Computed properties of Ba2TeH2 (I4/mmm)

The starting structure is a calculated one, made by putting other elements into a structure from the Materials Project or the Crystallography Open Database and relaxing it with the learned potential PET-OMat.

Structure relaxed by HSE06 in our DFT code. Also run on that structure: GLLB-SC (GPAW). Relaxed separately: r2SCAN (our DFT code) and the machine-learned potential PET-OMAD-S.

Computing times, on virtual CPUs of a shared AMD EPYC server
Method | k-points | One run
HSE06 (our DFT code) | 6×6×6 | 35 s on 2 CPUs
HSE06 (VASP) | 4×4×4 | not given
r2SCAN (our DFT code) | 6×6×6 | 26 s on 1 CPU
GLLB-SC (GPAW) | 6×6×6 | not given
HISS+SOC (our DFT code) | 3×3×3 | 1.8 min on 1 CPU
PET-OMAD-S | n/a | under 1 s on 1 CPU
One run is the wall time to compute the 5-atom cell from scratch, at fixed geometry with those k-points, plus any analysis of its bands, orbitals and charges, which differs between methods. Semilocal runs correct the energies, forces and stresses of HSE06 (VASP) for a coarse k-mesh, and a single run's time leaves them out.

Spin-orbit coupling is left out of the properties listed below, though the crystal holds Te.

Property | Method and value
Band gap (eV) | HSE06 gives 2.40, r2SCAN gives 2.03, GLLB-SC gives 3.51
Formation energy (eV/atom) | HSE06 gives −1.168, r2SCAN gives −1.231, PET-OMAD-S gives −1.037
Volume per atom (Å³) | HSE06 gives 26.84, r2SCAN gives 27.01, PET-OMAD-S gives 25.70
Bulk modulus (GPa) | PET-OMAD-S gives 32
Harmonic-mean electron mass (m_e) | r2SCAN gives 0.468, GLLB-SC gives 0.473
Shear modulus (GPa) | PET-OMAD-S gives 22
Debye temperature from elasticity (K) | PET-OMAD-S gives 229
Highest TO phonon at Γ (cm⁻¹) | PET-OMAD-S gives 792

In HSE06 the gap is indirect; the conduction edge is mainly Ba d.

At 0 K, PBEsol in our DFT code finds no imaginary vibration at the zone centre.

The crystal is tetragonal (I4/mmm). Its primitive cell in POSCAR format:
Ba2TeH2
1.0
4.3872 0 0
0 4.3872 0
2.1936 -2.1936 6.9722
H Te Ba
2 1 2
Direct
0.75 0.75 0.5
0.25 0.25 0.5
0 0 0
0.6417 0.3583 0.7166
0.3583 0.6417 0.2834

Ba has 4 H at 2.66 and 4 Te at 3.68 Å.